Relaxed structures: FePO4

In FePO4, one Fe atom in 4 was replaced by Co, Ni or Sn. All runs used one cell of 24 atoms, in which the atoms and the lattice relaxed.

FePO4 (P21/c), spin-polarized, relaxed in PBEsol (VASP):
{"group": "P2_1/c", "cell": {"a": 5.545, "b": 7.497, "c": 9.321, "beta": 120.2}, "sites": [["Fe", "4e", 0.3303, 0.6928, 0.4385], ["O", "4e", 0.0416, 0.1489, 0.1252], ["O", "4e", 0.2561, 0.6443, 0.7647], ["O", "4e", 0.4572, 0.0269, 0.1193], ["O", "4e", 0.4912, 0.6443, 0.1116], ["P", "4e", 0.3142, 0.0447, 0.2277]]}

Co substituting for Fe in FePO4 (P21/c), 1 in 4, spin-polarized, relaxed in PBEsol (VASP):
24
Lattice="5.5427 -0.0076 0.0519 -0.0101 7.5047 0.0141 0.9239 0.0139 8.0611" pbc="T T T"
Fe 3.391 6.058 0.521
O 2.292 2.619 0.952
O 5.133 6.431 1.047
O 1.943 7.282 0.984
O 3.023 4.825 1.934
P 0.63 7.176 1.854
O 5.748 1.087 2.208
P 2.565 3.401 2.231
O 3.633 2.662 3.074
O 1.274 3.504 3.119
O 0.928 6.368 3.118
Co 5.332 2.336 3.599
Fe 1.112 5.207 4.548
O 5.571 1.13 4.968
O 5.211 3.956 5.051
O 2.878 4.867 5.051
P 3.897 4.094 5.899
O 0.745 6.453 5.936
O 3.402 2.677 6.198
P 5.806 0.362 6.265
O 4.469 0.216 7.083
O 1.262 1.128 7.099
O 4.201 4.85 7.193
Fe 3.033 1.443 7.593

Sn substituting for Fe in FePO4 (P21/c), 1 in 4, spin-polarized, relaxed in PBEsol (VASP):
24
Lattice="5.5702 0.0359 0.019 0.0486 7.5701 0.0177 0.8804 0.0245 8.0887" pbc="T T T"
Fe 3.499 6.165 0.506
O 2.21 2.72 0.882
O 1.989 7.392 0.961
O 5.228 6.514 1.139
O 3.132 4.852 1.918
P 0.727 7.257 1.879
O 5.749 1.175 2.127
P 2.559 3.472 2.143
O 1.24 3.672 3.028
O 3.476 2.594 3.05
O 1.093 6.579 3.191
Sn 5.35 2.426 3.635
Fe 1.178 5.334 4.589
O 5.348 0.96 4.928
O 5.26 4.011 5.016
O 2.92 4.886 5.08
P 3.933 4.141 5.948
O 0.82 6.507 6.054
O 3.509 2.701 6.201
P 5.777 0.367 6.299
O 1.207 1.253 6.976
O 4.487 0.23 7.172
O 4.318 4.911 7.191
Fe 2.982 1.45 7.592
